Relaxed structures: InAuO

Hydrostatic pressure was applied to InAuO. The atoms and the lattice relaxed at each pressure.

InAuO (Cmme), relaxed in r2SCAN (VASP):
{"group": "Cmme", "cell": {"a": 6.159, "b": 8.423, "c": 4.714}, "sites": [["Au", "4f", 0.25, 0.25, 0.5], ["In", "4c", 0, 0, 0], ["O", "4g", 0, 0.25, 0.7791]]}

InAuO (Cmme), relaxed in PBE+D3 (GPAW):
{"group": "Cmme", "cell": {"a": 6.248, "b": 8.348, "c": 4.866}, "sites": [["Au", "4f", 0.25, 0.25, 0.5], ["In", "4c", 0, 0, 0], ["O", "4g", 0, 0.25, 0.7757]]}

InAuO (Cmme), relaxed in LAK (VASP):
{"group": "Cmme", "cell": {"a": 6.376, "b": 8.378, "c": 5.001}, "sites": [["Au", "4f", 0.25, 0.25, 0.5], ["In", "4c", 0, 0, 0], ["O", "4g", 0, 0.25, 0.757]]}

InAuO (Cmme), relaxed in PBE (CP2K):
{"group": "Cmme", "cell": {"a": 6.409, "b": 8.523, "c": 4.77}, "sites": [["Au", "4f", 0.25, 0.25, 0.5], ["In", "4c", 0, 0, 0], ["O", "4g", 0, 0.25, 0.7637]]}

InAuO (Cmme), at 3 GPa, relaxed in r2SCAN (VASP):
{"group": "Cmme", "cell": {"a": 6.091, "b": 8.529, "c": 4.406}, "sites": [["Au", "4f", 0.25, 0.25, 0.5], ["In", "4c", 0, 0, 0], ["O", "4g", 0, 0.25, 0.8023]]}

InAuO (Cmme), at 3 GPa, relaxed in PBEsol (VASP):
{"group": "Cmme", "cell": {"a": 6.153, "b": 8.575, "c": 4.183}, "sites": [["Au", "4f", 0.25, 0.25, 0.5], ["In", "4c", 0, 0, 0], ["O", "4g", 0, 0.25, 0.8107]]}

InAuO (Cmme), at 3 GPa, relaxed in PBE+D3 (GPAW):
{"group": "Cmme", "cell": {"a": 6.208, "b": 8.618, "c": 4.309}, "sites": [["Au", "4f", 0.25, 0.25, 0.5], ["In", "4c", 0, 0, 0], ["O", "4g", 0, 0.25, 0.8141]]}

InAuO (Cmme), at 6 GPa, relaxed in r2SCAN (VASP):
{"group": "Cmme", "cell": {"a": 6.045, "b": 8.581, "c": 4.187}, "sites": [["Au", "4f", 0.25, 0.25, 0.5], ["In", "4c", 0, 0, 0], ["O", "4g", 0, 0.25, 0.8206]]}

InAuO (Cmme), at 6 GPa, relaxed in PBEsol (VASP):
{"group": "Cmme", "cell": {"a": 6.124, "b": 8.597, "c": 3.994}, "sites": [["Au", "4f", 0.25, 0.25, 0.5], ["In", "4c", 0, 0, 0], ["O", "4g", 0, 0.25, 0.8268]]}

InAuO (Cmme), at 6 GPa, relaxed in PBE+D3 (GPAW):
{"group": "Cmme", "cell": {"a": 6.208, "b": 8.641, "c": 4.06}, "sites": [["Au", "4f", 0.25, 0.25, 0.5], ["In", "4c", 0, 0, 0], ["O", "4g", 0, 0.25, 0.8324]]}

InAuO (Cmme), at 9 GPa, relaxed in r2SCAN (VASP):
{"group": "Cmme", "cell": {"a": 6.004, "b": 8.591, "c": 4.048}, "sites": [["Au", "4f", 0.25, 0.25, 0.5], ["In", "4c", 0, 0, 0], ["O", "4g", 0, 0.25, 0.8337]]}

InAuO (Cmme), at 9 GPa, relaxed in PBE+D3 (GPAW):
{"group": "Cmme", "cell": {"a": 6.19, "b": 8.618, "c": 3.92}, "sites": [["Au", "4f", 0.25, 0.25, 0.5], ["In", "4c", 0, 0, 0], ["O", "4g", 0, 0.25, 0.8443]]}

InAuO (Cmme), at 9 GPa, relaxed in PBE (CP2K):
{"group": "Cmme", "cell": {"a": 6.197, "b": 8.686, "c": 4.003}, "sites": [["Au", "4f", 0.25, 0.25, 0.5], ["In", "4c", 0, 0, 0], ["O", "4g", 0, 0.25, 0.8277]]}

InAuO (Cmme), at 12 GPa, relaxed in r2SCAN (VASP):
{"group": "Cmme", "cell": {"a": 5.967, "b": 8.581, "c": 3.951}, "sites": [["Au", "4f", 0.25, 0.25, 0.5], ["In", "4c", 0, 0, 0], ["O", "4g", 0, 0.25, 0.8436]]}

InAuO (Cmme), at 12 GPa, relaxed in PBEsol (VASP) (doubtful: it relaxed to a cell whose proportions differ from the given one's by over 8%):
{"group": "Cmme", "cell": {"a": 6.135, "b": 8.577, "c": 3.728}, "sites": [["Au", "4f", 0.25, 0.25, 0.5], ["In", "4c", 0, 0, 0], ["O", "4g", 0, 0.25, 0.8471]]}

InAuO (Cmme), at 12 GPa, relaxed in PBE+D3 (GPAW):
{"group": "Cmme", "cell": {"a": 6.156, "b": 8.586, "c": 3.828}, "sites": [["Au", "4f", 0.25, 0.25, 0.5], ["In", "4c", 0, 0, 0], ["O", "4g", 0, 0.25, 0.8539]]}

InAuO (Cmme), at 12 GPa, relaxed in LAK (VASP):
{"group": "Cmme", "cell": {"a": 6.094, "b": 8.628, "c": 4.075}, "sites": [["Au", "4f", 0.25, 0.25, 0.5], ["In", "4c", 0, 0, 0], ["O", "4g", 0, 0.25, 0.8308]]}

InAuO (Cmme), at 12 GPa, relaxed in PBE (CP2K):
{"group": "Cmme", "cell": {"a": 6.19, "b": 8.676, "c": 3.867}, "sites": [["Au", "4f", 0.25, 0.25, 0.5], ["In", "4c", 0, 0, 0], ["O", "4g", 0, 0.25, 0.8387]]}
